Relaxed structures: MgMnO3

In MgMnO3, every Mg atom was replaced by Ca, Ni, Zn or Sn. Each began in the structure of MgMnO3, and the atoms and the lattice relaxed within its symmetry.

NiMnO3 (R3), spin-polarized, relaxed in PBEsol (VASP):
{"group": "R3", "cell": {"a": 4.848, "c": 13.447}, "sites": [["Mn", "3a", 0, 0, 0.3436], ["Mn", "3a", 0, 0, 0.6539], ["Ni", "3a", 0, 0, 0.1479], ["Ni", "3a", 0, 0, 0.8515], ["O", "9b", 0.0112, 0.3169, 0.2545], ["O", "9b", 0.0342, 0.6809, 0.4132]]}

ZnMnO3 (R-3), spin-polarized, relaxed in PBEsol (VASP):
{"group": "R-3", "cell": {"a": 4.939, "c": 13.73}, "sites": [["Mn", "6c", 0, 0, 0.3411], ["O", "18f", 0.0145, 0.639, 0.9231], ["Zn", "6c", 0, 0, 0.1346]]}
